Crystal record: Hf2Zr2Se4STe3 (Pm)

This crystal was modelled from Hf2Zr2S5Te3 (Pm; itself made from HfS2 by substitution) by replacing 80% of the S by Se in an ordered pattern.

The DFT code relaxed the cell in r2SCAN+D3(BJ), with the DFT code's soft PAW datasets, plane waves to 500 eV, Gaussian smearing of 0.1 eV. A copy was also relaxed with the hybrid HSE06+D3(BJ) and rVV10.

Computing times, on virtual CPUs of a shared AMD EPYC server
Method | k-points | One run
r2SCAN+D3(BJ) | 5×8×3 | 2 min on 2 CPUs
rVV10 | 5×8×3 | 2.7 min on 1 CPU
HSE06+D3(BJ) | 5×8×3 | 1.7 min on 8 CPUs
One run is the wall time to compute the 12-atom cell from scratch, at fixed geometry with those k-points, plus any analysis of its bands, orbitals and charges, which differs between methods.

The formation energy's elemental references include the S8 molecule. HSE06+D3(BJ): In tests on layered crystals, this functional made a layer's own lattice about 1% too small, and put the layers about 3% too close. HSE06+D3(BJ) tends to make a metal's bands too wide and its moments too large, so a GGA is often nearer to measurement. The density of states is a broadened average over interpolated bands, and can be 20% or more from the value at the Fermi level itself.

The crystal is monoclinic, Pm (No. 6), with a = 6.501 Å, b = 3.820 Å, c = 13.269 Å, β = 91.1°. Its sites are S 1b (0.215, 1/2, 0.0851); Se 1a (0.762, 0, 0.1665), 1a (0.240, 0, 0.3292), 1a (0.777, 0, 0.6648), 1a (0.236, 0, 0.8396); Zr 1a (0.007, 0, 0.0048), 1a (0.013, 0, 0.4983); Te 1b (0.729, 1/2, 0.4112), 1b (0.291, 1/2, 0.5897), 1b (0.719, 1/2, 0.9148); Hf 1b (0.008, 1/2, 0.2436), 1b (0.003, 1/2, 0.7524).

At 0 K, r2SCAN+D3(BJ) finds it unstable, with imaginary vibration at the zone centre (down to 93i cm⁻¹).

Property | r2SCAN+D3(BJ) | HSE06+D3(BJ) | rVV10
Formation energy (eV/atom) | −1.390 | −1.369 | −1.150
Volume per atom (Å³) | 27.45 | 25.38 | 27.94
Density of states within 0.4 eV of E_F (states/eV per atom) | 0.15 | 0.11 | 0.22

It has no band gap in r2SCAN+D3(BJ), and the states at the Fermi level are mainly Zr d, Te p and Hf d. It has none in HSE06+D3(BJ) either.